Computed properties of Hf2Mn2N (Cmmm)

Hf2Mn2N was derived from Ti4N (Cmmm) by replacing 50% of the Ti by Hf in an ordered pattern, then replacing Ti by Mn.

How was it computed?
Structure relaxed by r2SCAN in a DFT program. Relaxed separately: the hybrid HSE06 and PBEsol.

Computing times, on virtual CPUs of a shared AMD EPYC server
Method | k-points | One run
r2SCAN | 8×8×12 | 99 s on 1 CPU
PBEsol | 8×8×12 | 67 s on 1 CPU
r2SCAN (second run) | 8×8×12 | 63 s on 1 CPU
HSE06 | 7×7×10 | 2.3 min on 8 CPUs
PBEsol+DMFT (w2dynamics) | 14×8×8 | not given
One run is the wall time to compute the 5-atom cell from scratch, at fixed geometry with those k-points, plus any analysis of its bands, orbitals and charges, which differs between methods. DMFT's k-points and times are for primitive cells, which can have fewer atoms, and one run covers its bands and all the iterations of its loop.

r2SCAN tends to overstate a metal's moments. The formation energy's elemental references include antiferromagnetic fcc Mn. HSE06 tends to make a metal's bands too wide and its moments too large, so a GGA is often nearer to measurement. The density of states is a broadened average over interpolated bands, and can be 20% or more from the value at the Fermi level itself. Bulk Hf2Mn2N was computed with parallel spins. At its relaxed geometry under PBEsol, the lower of two antiparallel starts ends within 15 meV per magnetic atom, so the true order is left open. That test may not hold for r2SCAN, which finds much larger moments.

What does the calculation predict?
Formation energy (eV/atom): r2SCAN gives −0.744, PBEsol gives −0.684
Spin moment per atom (μB): r2SCAN gives 1.06, HSE06 gives 1.41, PBEsol gives 0.64
Volume per atom (Å³): r2SCAN gives 14.82, PBEsol gives 13.63
Bulk modulus (GPa): r2SCAN gives 121, PBEsol gives 172
Density of states at E_F (states/eV per atom): r2SCAN gives 0.62, HSE06 gives 0.44, PBEsol gives 0.71

It has no band gap in r2SCAN, and the states at the Fermi level are mainly Mn d and Hf d. It has none in HSE06 either. Dynamical mean-field theory (PBEsol+DMFT in w2dynamics; U = 6.8 eV and J = 0.76 eV on Mn d; a static U of 6 eV on N p) describes the paramagnet at 600 K. Such results depend on U and J, and some true Mott insulators stay metals. The paramagnet is a bad metal, in which d electrons of Mn scatter too strongly to form quasiparticles, so it has no mass enhancement. It has unscreened d moments of up to 2.4 μB.

What is known of its stability?
At 0 K, PBEsol finds no imaginary vibration at the zone centre.

Where are the atoms?
data_Hf2Mn2N
_symmetry_space_group_name_H-M 'Cmmm'
_symmetry_Int_Tables_number 65
_cell_length_a 6.724
_cell_length_b 7.002
_cell_length_c 3.148
_cell_angle_alpha 90
_cell_angle_beta 90
_cell_angle_gamma 90
loop_
_atom_site_label
_atom_site_fract_x
_atom_site_fract_y
_atom_site_fract_z
N1 0 0.5 0.5
Hf1 0 0.2748 0
Mn1 0.2017 0 0.5